Relaxed structures: Mg2Si

Films of Mg2Si with (100) faces were cut to different thicknesses. Each has the bulk's composition, and bare surfaces. The in-plane lattice was held at the bulk's, and all atoms relaxed.

Mg2Si (P4/nmm), relaxed in r2SCAN (VASP):
{"group": "P4/nmm", "origin": 2, "cell": {"a": 4.157, "c": 6.877}, "sites": [["Mg", "2a", 0.25, 0.75, 0], ["Mg", "2c", 0.25, 0.25, 0.6422], ["Si", "2c", 0.25, 0.25, 0.2543]]}

Mg2Si (P4/nmm), relaxed in PBEsol (VASP):
{"group": "P4/nmm", "origin": 2, "cell": {"a": 4.139, "c": 6.907}, "sites": [["Mg", "2a", 0.25, 0.75, 0], ["Mg", "2c", 0.25, 0.25, 0.6421], ["Si", "2c", 0.25, 0.25, 0.2555]]}

The (100) surface of Mg2Si (P4/nmm), 4.1 Å film, relaxed in r2SCAN (VASP):
6
Lattice="4.1574 0 0 0 6.8765 0 0 0 15.0696" pbc="T T F"
Mg 2.079 0.142 6.437
Si 0 1.716 6.718
Mg 0 4.325 6.971
Mg 2.079 2.551 8.099
Si 2.079 5.161 8.352
Mg 0 6.734 8.633

The (100) surface of Mg2Si (P4/nmm), 4.1 Å film, relaxed in PBEsol (VASP):
6
Lattice="4.1391 0 0 0 6.9073 0 0 0 15.0696" pbc="T T F"
Mg 2.07 0.118 6.414
Si 0 1.726 6.701
Mg 0 4.356 6.935
Mg 2.07 2.551 8.135
Si 2.07 5.181 8.368
Mg 0 6.79 8.655

The (100) surface of Mg2Si (P4/nmm), 6.2 Å film, relaxed in r2SCAN (VASP):
9
Lattice="4.1574 0 0 0 6.8765 0 0 0 17.1391" pbc="T T F"
Mg 2.079 0.141 6.308
Si 0 1.743 6.591
Mg 0 4.31 6.924
Mg 0 0.028 8.57
Mg 2.079 2.347 8.57
Si 2.079 5.163 8.57
Mg 0 4.31 10.215
Si 0 1.743 10.548
Mg 2.079 0.141 10.831

The (100) surface of Mg2Si (P4/nmm), 6.2 Å film, relaxed in PBEsol (VASP):
9
Lattice="4.1391 0 0 0 6.9073 0 0 0 17.1391" pbc="T T F"
Mg 2.07 0.116 6.299
Si 0 1.757 6.588
Mg 0 4.34 6.902
Mg 0 0.028 8.57
Mg 2.07 2.372 8.57
Si 2.07 5.189 8.57
Mg 0 4.34 10.237
Si 0 1.757 10.551
Mg 2.07 0.116 10.84

The (100) surface of Mg2Si (P4/nmm), 8.3 Å film, relaxed in r2SCAN (VASP):
12
Lattice="4.1574 0 0 0 6.8765 0 0 0 19.2087" pbc="T T F"
Mg 2.079 0.269 6.354
Si 0 1.808 6.591
Mg 0 4.333 7.011
Si 2.079 5.209 8.427
Mg 0 0.075 8.543
Mg 2.079 2.461 8.487
Mg 0 4.415 10.721
Mg 2.079 6.802 10.665
Si 0 1.667 10.781
Mg 2.079 2.544 12.198
Si 2.079 5.069 12.617
Mg 0 6.608 12.855

The (100) surface of Mg2Si (P4/nmm), 8.3 Å film, relaxed in PBEsol (VASP):
12
Lattice="4.1391 0 0 0 6.9073 0 0 0 19.2087" pbc="T T F"
Mg 2.07 0.21 6.346
Si 0 1.803 6.578
Mg 0 4.348 6.985
Mg 0 0.064 8.544
Mg 2.07 2.461 8.541
Si 2.07 5.214 8.455
Mg 0 4.446 10.667
Mg 2.07 6.843 10.665
Si 0 1.694 10.754
Mg 2.07 2.559 12.223
Si 2.07 5.104 12.63
Mg 0 6.697 12.862

The (100) surface of Mg2Si (P4/nmm), 10.3 Å film, relaxed in r2SCAN (VASP):
15
Lattice="4.1574 0 0 0 6.8765 0 0 0 21.2782" pbc="T T F"
Mg 2.079 0.201 6.318
Si 0 1.751 6.495
Mg 0 4.262 7.029
Mg 0 0.053 8.508
Si 2.079 5.145 8.498
Mg 2.079 2.383 8.558
Mg 2.079 0 10.639
Si 0 1.709 10.639
Mg 0 4.376 10.639
Mg 2.079 2.383 12.72
Mg 0 0.053 12.771
Si 2.079 5.145 12.78
Mg 0 4.262 14.249
Si 0 1.751 14.783
Mg 2.079 0.201 14.96

The (100) surface of Mg2Si (P4/nmm), 10.3 Å film, relaxed in PBEsol (VASP):
15
Lattice="4.1391 0 0 0 6.9073 0 0 0 21.2782" pbc="T T F"
Mg 2.07 0.163 6.322
Si 0 1.761 6.522
Mg 0 4.297 7.012
Mg 0 0.046 8.523
Si 2.07 5.166 8.527
Mg 2.07 2.402 8.577
Mg 2.07 0.015 10.639
Si 0 1.738 10.639
Mg 0 4.407 10.639
Mg 2.07 2.402 12.701
Mg 0 0.046 12.756
Si 2.07 5.166 12.751
Mg 0 4.297 14.266
Si 0 1.761 14.756
Mg 2.07 0.163 14.957
